Crystal record: La5As4Bi (I4/mmm)

The starting structure is a calculated one from the Alexandria database (agm006102967).

Method
Structure relaxed by r2SCAN in the program VASP. Relaxed separately: PBEsol (VASP) and the machine-learned potential SevenNet-0.

Computing times, on virtual CPUs of a shared Intel Xeon server
Method | k-points | One run
r2SCAN (VASP) | 7×7×7 | 2.4 min on 8 CPUs
PBEsol (VASP) | 7×7×7 | 5.1 min on 2 CPUs
revTPSS (VASP) | 7×7×7 | 8.7 min on 16 CPUs
v2-sregTM (VASP) | 7×7×7 | 5.8 min on 2 CPUs
HSE06 (VASP) | 8×8×8 | 2.2 h on 16 CPUs
SevenNet-0 | n/a | under 1 s on 1 CPU
One run is the wall time to compute the 10-atom cell from scratch, at fixed geometry with those k-points, plus any analysis of its bands, orbitals and charges, which differs between methods. HSE06 (VASP) takes its exact exchange from every second k-point along each axis.

Optical values are for the mean permittivity over polarisations, from direct transitions, broadened by 0.1 eV or more, and lack excitons, local fields and phonons. They have a k-mesh of their own (10×10×10), which can leave them a few per cent off. Free electrons have Gaussian fillings of 0.2 eV here, and an assumed damping of 0.1 eV. In tests on known metals, the reflectance of orange or red light was typically 5 points off, but up to 30 in coloured ones such as copper and gold. The k-mesh alone can make changes of about 3% in the density of states, so its trend here is hardly resolved.

Properties
Property | Method and value
Formation energy (eV/atom) | r2SCAN gives −1.715, PBEsol gives −1.410, SevenNet-0 gives −1.430
Volume per atom (Å³) | r2SCAN gives 31.18, PBEsol gives 29.86, SevenNet-0 gives 31.11
Reflectance at 589 nm (%) | r2SCAN gives 33.2, PBEsol gives 35.0
Refractive index at 589 nm | r2SCAN gives 3.17, PBEsol gives 3.13

It has no band gap in r2SCAN, and the states at the Fermi level are mainly La d and Bi p. It has none in HSE06 either.

Stability
At 0 K, PBEsol finds no imaginary vibration at the zone centre.

Structure
The crystal is tetragonal (I4/mmm). Its primitive cell in JSON:
{"lattice_angstrom": [[-3.1504, 0.0, 3.1504], [-3.1504, 0.0, -3.1504], [0.0, -15.7068, 3.1504]], "species": ["As", "As", "As", "As", "La", "La", "La", "La", "La", "Bi"], "fractional": [[0.1017, 0.8983, 0.7965], [0.8983, 0.1017, 0.2035], [0.2986, 0.7014, 0.4029], [0.7014, 0.2986, 0.5971], [0.0, 0.0, 0.0], [0.2006, 0.7994, 0.5989], [0.7994, 0.2006, 0.4011], [0.3953, 0.6047, 0.2095], [0.6047, 0.3953, 0.7905], [0.5, 0.5, 0.0]]}